Computed properties of Ge2AsScO5 (P3m1)

This crystal was built from Ge2SbAuO5 (P3m1; itself made from Ge2Sb2Te5 by substitution) by replacing Au by Sc, then replacing Sb by As.

We optimised the atoms and lattice with plane-wave rev-vdW-DF2 in VASP, keeping the symmetry.

Computing times, on virtual CPUs of a shared server
Method | k-points | One run
rev-vdW-DF2 (VASP) | 12×12×2 | 3.5 min on 1 CPU
SCAN (VASP) | 12×12×2 | 4.8 min on 2 CPUs
One run is the wall time to compute the 9-atom cell from scratch, at fixed geometry with those k-points, plus any analysis of its bands, orbitals and charges, which differs between methods.

A machine-learned potential finds that this structure, once disturbed, distorts and gains at least 221 meV per atom. The density of states is a broadened average over interpolated bands, and can be 20% or more from the value at the Fermi level itself.

Property | rev-vdW-DF2
Formation energy (eV/atom) | −1.609
Volume per atom (Å³) | 14.61
Density of states at E_F (states/eV per atom) | 0.29

It has no band gap in rev-vdW-DF2, and the states at the Fermi level are mainly O p and As p.

The crystal is trigonal (P3m1). Its primitive cell in JSON:
{"lattice_angstrom": [[3.2789, 0.0, 0.0], [-1.6394, 2.8396, 0.0], [0.0, 0.0, 14.1273]], "species": ["O", "O", "O", "O", "O", "Ge", "Ge", "As", "Sc"], "fractional": [[0.0, 0.0, 0.9973], [0.6667, 0.3333, 0.7492], [0.3333, 0.6667, 0.1789], [0.3333, 0.6667, 0.4803], [0.6667, 0.3333, 0.3357], [0.3333, 0.6667, 0.9357], [0.6667, 0.3333, 0.2064], [0.0, 0.0, 0.6908], [0.0, 0.0, 0.4259]]}